Relaxed structures: K2LaRuO6

In K2LaRuO6, every K atom was replaced by Li, Na or Cs. Each began in the structure of K2LaRuO6, and the atoms and the lattice relaxed within its symmetry.

K2LaRuO6 (Fm-3m), relaxed in PBEsol (VASP):
{"group": "Fm-3m", "cell": {"a": 8.45}, "sites": [["K", "8c", 0.25, 0.25, 0.25], ["La", "4a", 0, 0, 0], ["O", "24e", 0, 0, 0.2781], ["Ru", "4b", 0, 0, 0.5]]}

K2LaRuO6 (Fm-3m), relaxed in WC (Quantum ESPRESSO):
{"group": "Fm-3m", "cell": {"a": 8.467}, "sites": [["K", "8c", 0.25, 0.25, 0.25], ["La", "4a", 0, 0, 0], ["O", "24e", 0, 0, 0.2781], ["Ru", "4b", 0, 0, 0.5]]}

K2LaRuO6 (Fm-3m), relaxed in BEEF-vdW (VASP):
{"group": "Fm-3m", "cell": {"a": 8.605}, "sites": [["K", "8c", 0.25, 0.25, 0.25], ["La", "4a", 0, 0, 0], ["O", "24e", 0, 0, 0.2785], ["Ru", "4b", 0, 0, 0.5]]}

K2LaRuO6 (Fm-3m), relaxed in SCAN (VASP):
{"group": "Fm-3m", "cell": {"a": 8.468}, "sites": [["K", "8c", 0.25, 0.25, 0.25], ["La", "4a", 0, 0, 0], ["O", "24e", 0, 0, 0.2786], ["Ru", "4b", 0, 0, 0.5]]}

Li2LaRuO6 (Fm-3m), unstable to distortion according to a learned potential, relaxed in PBEsol (VASP):
{"group": "Fm-3m", "cell": {"a": 8.355}, "sites": [["La", "4a", 0, 0, 0], ["Li", "8c", 0.25, 0.25, 0.25], ["O", "24e", 0, 0, 0.2772], ["Ru", "4b", 0, 0, 0.5]]}

Li2LaRuO6 (Fm-3m), unstable to distortion according to a learned potential, relaxed in BEEF-vdW (VASP):
{"group": "Fm-3m", "cell": {"a": 8.473}, "sites": [["La", "4a", 0, 0, 0], ["Li", "8c", 0.25, 0.25, 0.25], ["O", "24e", 0, 0, 0.2773], ["Ru", "4b", 0, 0, 0.5]]}

Li2LaRuO6 (Fm-3m), unstable to distortion according to a learned potential, relaxed in SCAN (VASP):
{"group": "Fm-3m", "cell": {"a": 8.378}, "sites": [["La", "4a", 0, 0, 0], ["Li", "8c", 0.25, 0.25, 0.25], ["O", "24e", 0, 0, 0.2778], ["Ru", "4b", 0, 0, 0.5]]}

Na2LaRuO6 (Fm-3m), unstable to distortion according to a learned potential, relaxed in PBEsol (VASP):
{"group": "Fm-3m", "cell": {"a": 8.386}, "sites": [["La", "4a", 0, 0, 0], ["Na", "8c", 0.25, 0.25, 0.25], ["O", "24e", 0, 0, 0.2774], ["Ru", "4b", 0, 0, 0.5]]}

Na2LaRuO6 (Fm-3m), unstable to distortion according to a learned potential, relaxed in BEEF-vdW (VASP):
{"group": "Fm-3m", "cell": {"a": 8.504}, "sites": [["La", "4a", 0, 0, 0], ["Na", "8c", 0.25, 0.25, 0.25], ["O", "24e", 0, 0, 0.2775], ["Ru", "4b", 0, 0, 0.5]]}

Na2LaRuO6 (Fm-3m), unstable to distortion according to a learned potential, relaxed in SCAN (VASP):
{"group": "Fm-3m", "cell": {"a": 8.395}, "sites": [["La", "4a", 0, 0, 0], ["Na", "8c", 0.25, 0.25, 0.25], ["O", "24e", 0, 0, 0.2779], ["Ru", "4b", 0, 0, 0.5]]}

Cs2LaRuO6 (Fm-3m), relaxed in PBEsol (VASP):
{"group": "Fm-3m", "cell": {"a": 8.598}, "sites": [["Cs", "8c", 0.25, 0.25, 0.25], ["La", "4a", 0, 0, 0], ["O", "24e", 0, 0, 0.2801], ["Ru", "4b", 0, 0, 0.5]]}

Cs2LaRuO6 (Fm-3m), relaxed in WC (Quantum ESPRESSO):
{"group": "Fm-3m", "cell": {"a": 8.606}, "sites": [["Cs", "8c", 0.25, 0.25, 0.25], ["La", "4a", 0, 0, 0], ["O", "24e", 0, 0, 0.28], ["Ru", "4b", 0, 0, 0.5]]}

Cs2LaRuO6 (Fm-3m), relaxed in BEEF-vdW (VASP):
{"group": "Fm-3m", "cell": {"a": 8.773}, "sites": [["Cs", "8c", 0.25, 0.25, 0.25], ["La", "4a", 0, 0, 0], ["O", "24e", 0, 0, 0.2806], ["Ru", "4b", 0, 0, 0.5]]}

Cs2LaRuO6 (Fm-3m), relaxed in SCAN (VASP):
{"group": "Fm-3m", "cell": {"a": 8.648}, "sites": [["Cs", "8c", 0.25, 0.25, 0.25], ["La", "4a", 0, 0, 0], ["O", "24e", 0, 0, 0.281], ["Ru", "4b", 0, 0, 0.5]]}
